Orthorhombic SrPdGa4 from first principles

SrPdGa4 was modelled from SrPdIn4 (Cmcm) by replacing In by Ga.

Method
We optimised the atoms and lattice with plane-wave r2SCAN, keeping the symmetry. For comparison we relaxed it with the hybrid HSE06 and PBEsol.

Computing times, on virtual CPUs of a shared AMD EPYC server
Method | k-points | One run
r2SCAN | 7×5×7 | 92 s on 1 CPU
PBEsol | 7×5×7 | 69 s on 1 CPU
r2SCAN+SOC | 7×5×7 | 67 s on 4 CPUs
HSE12s | 7×5×7 | 54 s on 12 CPUs
HSE06 | 7×5×7 | 44 s on 12 CPUs
One run is the wall time to compute the 12-atom cell from scratch, at fixed geometry with those k-points, plus any analysis of its bands, orbitals and charges, which differs between methods.

HSE06 tends to make a metal's bands too wide and its moments too large, so a GGA is often nearer to measurement. The density of states is a broadened average over interpolated bands, and can be 20% or more from the value at the Fermi level itself.

Structure
The crystal is orthorhombic (Cmcm). Its primitive cell in extended XYZ format, in Å:
12
Lattice="4.3401 0 0 0 0 6.7617 2.17 -8.0107 0" pbc="T T T"
Sr 2.17 -1.945 5.071
Sr 4.34 -6.066 1.69
Pd 4.34 -4.458 5.071
Pd 2.17 -3.553 1.69
Ga 0 0 3.381
Ga 0 0 0
Ga 4.34 -6.922 5.071
Ga 2.17 -1.089 1.69
Ga 2.17 -5.097 3.754
Ga 4.34 -2.914 3.008
Ga 4.34 -2.914 0.373
Ga 2.17 -5.097 6.389

Properties
Property | Method and value
Formation energy (eV/atom) | r2SCAN gives −0.495, HSE06 gives −0.535, PBEsol gives −0.513
Volume per atom (Å³) | r2SCAN gives 19.59, HSE06 gives 19.78, PBEsol gives 19.10
Bulk modulus (GPa) | r2SCAN gives 65, HSE06 gives 62, PBEsol gives 68
Density of states within 0.4 eV of E_F (states/eV per atom) | r2SCAN gives 0.33, HSE06 gives 0.30, PBEsol gives 0.34
Shear modulus (GPa) | r2SCAN gives 35, PBEsol gives 36
Debye temperature from elasticity (K) | r2SCAN gives 280, PBEsol gives 283

It has no band gap in r2SCAN. It has none in HSE12s or HSE06 either.

Stability
At 0 K, PBEsol finds no imaginary vibration at the zone centre.